Relaxed structures: CuInSn2P4

A uniaxial stress strained CuInSn2P4 along [001]. Positive strain is tensile. The atoms and the rest of the lattice relaxed, so that the only stress is the imposed one.

CuInSn2P4 (I-4), relaxed in PBE (CP2K):
{"group": "I-4", "cell": {"a": 5.802, "c": 11.602}, "sites": [["Cu", "2d", 0, 0.5, 0.75], ["In", "2a", 0, 0, 0], ["P", "8g", 0.2289, 0.2683, 0.6347], ["Sn", "2b", 0, 0, 0.5], ["Sn", "2c", 0, 0.5, 0.25]]}

CuInSn2P4 (I-4), -1.2% uniaxial strain along [001], relaxed in PBEsol (GPAW):
{"group": "I-4", "cell": {"a": 5.718, "c": 11.25}, "sites": [["Cu", "2d", 0, 0.5, 0.75], ["In", "2a", 0, 0, 0], ["P", "8g", 0.2293, 0.2674, 0.635], ["Sn", "2b", 0, 0, 0.5], ["Sn", "2c", 0, 0.5, 0.25]]}

CuInSn2P4 (I-4), -1.2% uniaxial strain along [001], relaxed in PBE (CP2K):
{"group": "I-4", "cell": {"a": 5.826, "c": 11.458}, "sites": [["Cu", "2d", 0, 0.5, 0.75], ["In", "2a", 0, 0, 0], ["P", "8g", 0.2291, 0.2679, 0.635], ["Sn", "2b", 0, 0, 0.5], ["Sn", "2c", 0, 0.5, 0.25]]}

CuInSn2P4 (I-4), +1.2% uniaxial strain along [001], relaxed in PBEsol (GPAW):
{"group": "I-4", "cell": {"a": 5.67, "c": 11.523}, "sites": [["Cu", "2d", 0, 0.5, 0.75], ["In", "2a", 0, 0, 0], ["P", "8g", 0.229, 0.2681, 0.6346], ["Sn", "2b", 0, 0, 0.5], ["Sn", "2c", 0, 0.5, 0.25]]}

CuInSn2P4 (I-4), +1.2% uniaxial strain along [001], relaxed in PBE (CP2K):
{"group": "I-4", "cell": {"a": 5.78, "c": 11.736}, "sites": [["Cu", "2d", 0, 0.5, 0.75], ["In", "2a", 0, 0, 0], ["P", "8g", 0.2287, 0.2686, 0.6346], ["Sn", "2b", 0, 0, 0.5], ["Sn", "2c", 0, 0.5, 0.25]]}

CuInSn2P4 (I-4), +2.4% uniaxial strain along [001], relaxed in PBEsol (GPAW):
{"group": "I-4", "cell": {"a": 5.647, "c": 11.66}, "sites": [["Cu", "2d", 0, 0.5, 0.75], ["In", "2a", 0, 0, 0], ["P", "8g", 0.2288, 0.2684, 0.6344], ["Sn", "2b", 0, 0, 0.5], ["Sn", "2c", 0, 0.5, 0.25]]}

CuInSn2P4 (I-4), +2.4% uniaxial strain along [001], relaxed in PBE (CP2K):
{"group": "I-4", "cell": {"a": 5.759, "c": 11.875}, "sites": [["Cu", "2d", 0, 0.5, 0.75], ["In", "2a", 0, 0, 0], ["P", "8g", 0.2286, 0.269, 0.6344], ["Sn", "2b", 0, 0, 0.5], ["Sn", "2c", 0, 0.5, 0.25]]}

CuInSn2P4 (I-4), +2.4% uniaxial strain along [001], other dimensions held, relaxed in PBEsol (GPAW):
{"group": "I-4", "cell": {"a": 5.693, "c": 11.66}, "sites": [["Cu", "2d", 0, 0.5, 0.75], ["In", "2a", 0, 0, 0], ["P", "8g", 0.2289, 0.268, 0.6344], ["Sn", "2b", 0, 0, 0.5], ["Sn", "2c", 0, 0.5, 0.25]]}

CuInSn2P4 (I-4), +2.4% uniaxial strain along [001], other dimensions held, relaxed in PBE (CP2K):
{"group": "I-4", "cell": {"a": 5.804, "c": 11.875}, "sites": [["Cu", "2d", 0, 0.5, 0.75], ["In", "2a", 0, 0, 0], ["P", "8g", 0.2288, 0.2686, 0.6344], ["Sn", "2b", 0, 0, 0.5], ["Sn", "2c", 0, 0.5, 0.25]]}
